Relaxed structures: MgZnSSe

Hydrostatic pressure was applied to MgZnSSe. The atoms and the lattice relaxed at each pressure.

MgZnSSe (P63mc), at 1 GPa, relaxed in r2SCAN (VASP):
{"group": "P6_3mc", "cell": {"a": 3.995, "c": 12.945}, "sites": [["Mg", "2a", 0, 0, 0.4928], ["S", "2b", "1/3", "2/3", 0.4354], ["Se", "2a", 0, 0, 0.1913], ["Zn", "2b", "1/3", "2/3", 0.2556]]}

MgZnSSe (P63mc), at 1 GPa, relaxed in PBEsol (VASP):
{"group": "P6_3mc", "cell": {"a": 3.984, "c": 12.903}, "sites": [["Mg", "2a", 0, 0, 0.4927], ["S", "2b", "1/3", "2/3", 0.4349], ["Se", "2a", 0, 0, 0.1919], ["Zn", "2b", "1/3", "2/3", 0.2555]]}

MgZnSSe (P63mc), at 1 GPa, relaxed in LDA (GPAW):
{"group": "P6_3mc", "cell": {"a": 3.935, "c": 12.776}, "sites": [["Mg", "2a", 0, 0, 0.4933], ["S", "2b", "1/3", "2/3", 0.4342], ["Se", "2a", 0, 0, 0.1921], ["Zn", "2b", "1/3", "2/3", 0.2554]]}

MgZnSSe (P63mc), at 2 GPa, relaxed in r2SCAN (VASP):
{"group": "P6_3mc", "cell": {"a": 3.976, "c": 12.881}, "sites": [["Mg", "2a", 0, 0, 0.4928], ["S", "2b", "1/3", "2/3", 0.4355], ["Se", "2a", 0, 0, 0.1911], ["Zn", "2b", "1/3", "2/3", 0.2556]]}

MgZnSSe (P63mc), at 2 GPa, relaxed in PBEsol (VASP):
{"group": "P6_3mc", "cell": {"a": 3.965, "c": 12.834}, "sites": [["Mg", "2a", 0, 0, 0.4927], ["S", "2b", "1/3", "2/3", 0.4351], ["Se", "2a", 0, 0, 0.1917], ["Zn", "2b", "1/3", "2/3", 0.2555]]}

MgZnSSe (P63mc), at 2 GPa, relaxed in LDA (GPAW):
{"group": "P6_3mc", "cell": {"a": 3.917, "c": 12.714}, "sites": [["Mg", "2a", 0, 0, 0.4933], ["S", "2b", "1/3", "2/3", 0.4343], ["Se", "2a", 0, 0, 0.192], ["Zn", "2b", "1/3", "2/3", 0.2553]]}

MgZnSSe (P63mc), at 4 GPa, relaxed in r2SCAN (VASP):
{"group": "P6_3mc", "cell": {"a": 3.941, "c": 12.763}, "sites": [["Mg", "2a", 0, 0, 0.4928], ["S", "2b", "1/3", "2/3", 0.4357], ["Se", "2a", 0, 0, 0.1909], ["Zn", "2b", "1/3", "2/3", 0.2556]]}

MgZnSSe (P63mc), at 4 GPa, relaxed in PBEsol (VASP):
{"group": "P6_3mc", "cell": {"a": 3.932, "c": 12.703}, "sites": [["Mg", "2a", 0, 0, 0.4927], ["S", "2b", "1/3", "2/3", 0.4354], ["Se", "2a", 0, 0, 0.1916], ["Zn", "2b", "1/3", "2/3", 0.2553]]}

MgZnSSe (P63mc), at 4 GPa, relaxed in LDA (GPAW):
{"group": "P6_3mc", "cell": {"a": 3.886, "c": 12.597}, "sites": [["Mg", "2a", 0, 0, 0.4933], ["S", "2b", "1/3", "2/3", 0.4346], ["Se", "2a", 0, 0, 0.1918], ["Zn", "2b", "1/3", "2/3", 0.2552]]}
